TiBNP (P-6m2)

TiBNP was modelled from FeBNP (P-6m2; itself made from BN by substitution) by replacing Fe by Ti.

Structure relaxed by rev-vdW-DF2 in the program VASP. Relaxed separately: LDA (GPAW).

Computing times, on virtual CPUs of a shared server
Method | k-points | One run
rev-vdW-DF2 (VASP) | 14×14×7 | not given
LDA (GPAW) | 14×14×7 | 2.1 min on 2 CPUs
One run is the wall time to compute the 4-atom cell from scratch, at fixed geometry with those k-points, plus any analysis of its bands, orbitals and charges, which differs between methods.

A machine-learned potential finds that this structure, once disturbed, distorts and gains at least 69 meV per atom. The density of states is a broadened average over interpolated bands, and can be 20% or more from the value at the Fermi level itself. The formation energy's elemental references include orthorhombic P. The Fermi velocity is from interpolated bands, which at times puts it 10 to 20% too low.

The crystal is hexagonal (P-6m2). Its primitive cell in fractional coordinates:
a, b, c = 3.29, 3.29, 5.174 Å; α, β, γ = 90°, 90°, 120°
B 0 0 0.5
N 0.6667 0.3333 0
P 0.3333 0.6667 0.5
Ti 0 0 0

Property | rev-vdW-DF2 | LDA
Formation energy (eV/atom) | −0.650 | −0.711
Volume per atom (Å³) | 12.12 | 11.61
Density of states at E_F (states/eV per atom) | 0.27 | 0.25
Mean Fermi velocity (10⁵ m/s) | 5.5 | 5.8

It has no band gap in rev-vdW-DF2, and the states at the Fermi level are mainly Ti d.